Pr2CrC2 (Pnma)

The starting structure is that of Ho2ReC2 (Pnma), with Ho replaced by Pr, and Re replaced by Cr.

Method
VASP relaxed the atoms and the lattice in PBE, with PBE PAW potentials (C, Cr_pv, Pr_3), a 520 eV cutoff, Gaussian smearing of 0.1 eV and 4×5×3 k-points along the computed cell's own vectors. The spins are collinear and spin–orbit coupling is left out, so no moment has an orbital part. An atom's moment is the part within a sphere round it, so the atoms' moments needn't add up to the cell's. In a test, a search of spin orders like the one below ended with antiparallel spins for three in four known antiferromagnets, and with parallel ones for seven in eight ferromagnets.

Computing times, on virtual CPUs of a shared Intel Xeon server
Method | k-points | Work | Runs | Total CPU time
PBE (VASP) | 4×5×3 | 1 cell of 20 atoms, relaxed | 6 | 3.4 h
A total includes any relaxation, mostly from another method's geometry, and further runs for band edges, spin states, other properties or references, whose cells and meshes can differ.

The 4f electrons of Pr are frozen in the core, as in Pr³⁺, so no computed moment includes theirs. By Hund's rules the free ion has 3.2 μB, from spin and orbit together, and a crystal's field can lower that. The PBE formation energy is against the pure elements, each relaxed by the same method, and has no fitted corrections. In a test on known compounds, such values lay typically 0.05 eV per atom from measured enthalpies, and over 0.18 in one case of ten. It doesn't show whether the crystal is stable against other compounds.

Results
Property | Method and value
Net spin moment of the 20-atom cell, without the 4f electrons of Pr | PBE gives 1.62 μB
Formation energy | PBE gives −0.095 eV/atom
Volume | PBE gives 17.99 Å³ per atom

In PBE the state given has parallel spins, and no gap or one of under 0.1 eV. Its spins started with sizes of 3 μB on Cr. The crystal was first relaxed from a start with parallel spins, and two other patterns of signs were then tried at that geometry. The first state is the one given. The nearest other had antiparallel spins that cancel, and lay 5 meV per atom of Cr above it. So small a difference leaves the true order open. The relaxation kept the symmetry of the atoms and their starting spins. Any distortions of under 0.02 Å were then averaged out.

Structure
The crystal is orthorhombic (Pnma). Its 20-atom cell in POSCAR format:
Pr2CrC2
1.0
6.5337 0 0
0 5.3595 0
0 0 10.2761
C Cr Pr
8 4 8
Direct
0.7027 0.25 0.4776
0.2973 0.75 0.5224
0.2027 0.25 0.0224
0.7973 0.75 0.9776
0.5304 0.25 0.757
0.9696 0.75 0.257
0.0304 0.25 0.743
0.4696 0.75 0.243
0.7673 0.25 0.649
0.7327 0.75 0.149
0.2673 0.25 0.851
0.2327 0.75 0.351
0.9745 0.25 0.2849
0.5255 0.75 0.7849
0.4745 0.25 0.2151
0.0255 0.75 0.7151
0.306 0.25 0.5494
0.194 0.75 0.0494
0.806 0.25 0.9506
0.694 0.75 0.4506

Spin moments in μB, without the 4f electrons of Pr, in the same order of atoms:
PBE: −0.02 −0.02 −0.02 −0.02 −0.04 −0.04 −0.04 −0.04 0.47 0.47 0.47 0.47 −0.02 −0.02 −0.02 −0.02 −0.01 −0.01 −0.01 −0.01